Crystal record: ZrCo6Tl6 (Immm)

The starting structure is that of YFe6Al6 (Immm), with Fe replaced by Co, Y replaced by Zr, and Al replaced by Tl.

Method
VASP relaxed the atoms and the lattice in PBE, with PBE PAW potentials (Co, Zr_sv, Tl_d), a 520 eV cutoff, Gaussian smearing of 0.1 eV and 5×3×3 k-points along the computed cell's own vectors. The spins are collinear and spin–orbit coupling is left out, so no moment has an orbital part. An atom's moment is the part within a sphere round it, so the atoms' moments needn't add up to the cell's. In a test, such moments on V to Ni lay typically 0.2 to 0.4 μB from measured ordered moments. In a test, a search of spin orders like the one below ended with antiparallel spins for three in four known antiferromagnets, and with parallel ones for seven in eight ferromagnets.

Computing times, on virtual CPUs of a shared server
Method | k-points | Work | Runs | Total CPU time
PBE (VASP) | 5×3×3 | 1 cell of 26 atoms, relaxed | 9 | 8.3 h
A total includes any relaxation, mostly from another method's geometry, and further runs for band edges, spin states, other properties or references, whose cells and meshes can differ.

A machine-learned potential finds that the relaxed structure, once disturbed, distorts and gains about 37 meV per atom or more. The PBE formation energy is against the pure elements, each relaxed by the same method, and has no fitted corrections. In a test on known compounds, such values lay typically 0.05 eV per atom from measured enthalpies, and over 0.18 in one case of ten.

Results
Net spin moment of the 26-atom cell: PBE gives 0.00 μB
Formation energy: PBE gives 0.391 eV/atom
Volume: PBE gives 17.65 Å³ per atom

In PBE the state given has antiparallel spins that cancel, and no gap or one of under 0.1 eV. Its spins started with sizes of 2.5 μB on Co. The cell was doubled to hold this order. The crystal was first relaxed from a start with parallel spins, and two other patterns of signs were then tried at that geometry. The lower lay 9 meV per atom of Co below the first state, so it was relaxed in its turn and is the one given. The first had parallel spins, with a net moment of 18.23 μB for this cell. So small a difference leaves the true order open. The relaxation kept the symmetry of the atoms and their starting spins. Any distortions of under 0.02 Å were then averaged out.

As the formation energy is positive, the crystal is unstable against its elements in this method.

Structure
The crystal is orthorhombic (Immm). Its 26-atom cell in POSCAR format:
ZrCo6Tl6
1.0
5.3884 0 0
0 -9.1917 0
0 0 -9.2659
Co Zr Tl
12 2 12
Direct
0.75 0.75 0.75
0.25 0.75 0.75
0.25 0.75 0.25
0.25 0.25 0.75
0.5 0.7563 0
0 0.7437 0.5
0.25 0.25 0.25
0.75 0.25 0.25
0.75 0.25 0.75
0.75 0.75 0.25
0 0.2563 0.5
0.5 0.2437 0
0 0 0
0.5 0.5 0.5
0 0 0.6635
0 0 0.3365
0 0.3238 0
0 0.6762 0
0 0.5 0.6691
0.5 0 0.8309
0.5 0.5 0.1635
0.5 0.5 0.8365
0.5 0.8238 0.5
0.5 0.1762 0.5
0.5 0 0.1691
0 0.5 0.3309

Spin moments in μB, in the same order of atoms:
PBE: 1.49 1.49 1.49 −1.49 1.50 1.50 −1.49 −1.49 −1.49 1.49 −1.50 −1.50 0.00 0.00 0.00 0.00 0.03 −0.03 0.00 0.00 0.00 0.00 −0.03 0.03 0.00 0.00